Crystal record: MnNi2Cu (Cmmm)

MnNi2Cu was modelled from CoNi2Cu (Cmmm; itself made from Cu by substitution) by replacing Co by Mn.

VASP relaxed the cell in LDA, with PBE PAW potentials (Mn_pv, Ni, Cu), a 500 eV cutoff, Gaussian smearing of 0.1 eV. That geometry also served for all-electron PBEsol (FLEUR). A copy was also relaxed with the machine-learned potential MACE-MPA-0.

Computing times, on virtual CPUs of a shared server
Method | k-points | One run
LDA (VASP) | 9×9×15 | not given
PBEsol (FLEUR) | 9×9×15 | 5.6 min on 4 CPUs
MACE-MPA-0 | n/a | under 1 s on 1 CPU
One run is the wall time to compute the 4-atom cell from scratch, at fixed geometry with those k-points, plus any analysis of its bands, orbitals and charges, which differs between methods.

The density of states is a broadened average over interpolated bands, and can be 20% or more from the value at the Fermi level itself. In a related crystal, the spin moment per atom still moved on a denser k-mesh. The formation energy's elemental references include antiferromagnetic fcc Mn. The Fermi velocity is from interpolated bands, which at times puts it 10 to 20% too low. Bulk MnNi2Cu was computed with parallel spins. At its relaxed geometry under LDA, the lower of two antiparallel starts ends about 170 meV per magnetic atom lower, so the moment, gap and stability given are not the ground state's.

The crystal is orthorhombic (Cmmm). Its primitive cell in POSCAR format:
MnNi2Cu
1.0
2.4933 -3.4231 0
2.4933 3.4231 0
0 0 2.4511
Mn Ni Cu
1 2 1
Direct
0.5 0.5 0.5
0 0.5 0
0.5 0 0
0 0 0.5

Property | LDA | MACE-MPA-0 | PBEsol
Formation energy (eV/atom) | 0.089 | −0.017 | n/a
Spin moment per atom (μB) | 0.71 | n/a | 0.81
Volume per atom (Å³) | 10.46 | 11.92 | n/a
Bulk modulus (GPa) | n/a | 151 | n/a
Density of states at E_F (states/eV per atom) | 1.10 | n/a | 1.02
Mean Fermi velocity (10⁵ m/s) | 2.6 | n/a | 2.8

It has no band gap in LDA, and the states at the Fermi level are mainly Ni d and Mn d.

At 0 K, MACE-MPA-0 finds no imaginary vibration in a supercell of 64 atoms. In LDA it is unstable against its elements.